CaHfH6 (R-3m)

CaHfH6 was built from SrHfH6 (R-3m; itself made from LaH3 by substitution) by replacing Sr by Ca.

How was it computed?
Our DFT code relaxed the cell in PBE, with our DFT code's soft PAW datasets, plane waves to 420 eV, Gaussian smearing of 0.1 eV. A copy was also relaxed with the machine-learned potential PET-OMat-S.

Computing times, on virtual CPUs of a shared Intel Xeon (Granite Rapids) server
Method | k-points | One run
PBE (our DFT code) | 13×13×13 | 27 s on 1 CPU
rSCAN (GPAW) | 13×13×13 | not given
PET-OMat-S | n/a | under 1 s on 1 CPU
One run is the wall time to compute the 8-atom cell from scratch, at fixed geometry with those k-points, plus any analysis of its bands, orbitals and charges, which differs between methods.

A machine-learned potential finds that this structure, once disturbed, distorts and gains at least 112 meV per atom. The density of states is a broadened average over interpolated bands, and can be 20% or more from the value at the Fermi level itself.

What does the calculation predict?
Property | Method and value
Formation energy (eV/atom) | PBE gives −0.288, PET-OMat-S gives −0.307
Volume per atom (Å³) | PBE gives 7.63, PET-OMat-S gives 7.71
Density of states at E_F (states/eV per atom) | PBE gives 0.05

It has no band gap in PBE, and the states at the Fermi level are mainly Hf d and H s.

What is known of its stability?
At 0 K, PET-OMat-S finds it unstable, with imaginary vibration at the zone centre (down to 535i cm⁻¹).

Where are the atoms?
data_CaHfH6
_symmetry_space_group_name_H-M 'R-3m'
_symmetry_Int_Tables_number 166
_cell_length_a 3.462
_cell_length_b 3.462
_cell_length_c 17.652
_cell_angle_alpha 90
_cell_angle_beta 90
_cell_angle_gamma 120
loop_
_atom_site_label
_atom_site_fract_x
_atom_site_fract_y
_atom_site_fract_z
H1 0 0 0.2364
H2 0 0 0.1273
H3 0 0 0.3858
Ca1 0 0 0
Hf1 0 0 0.5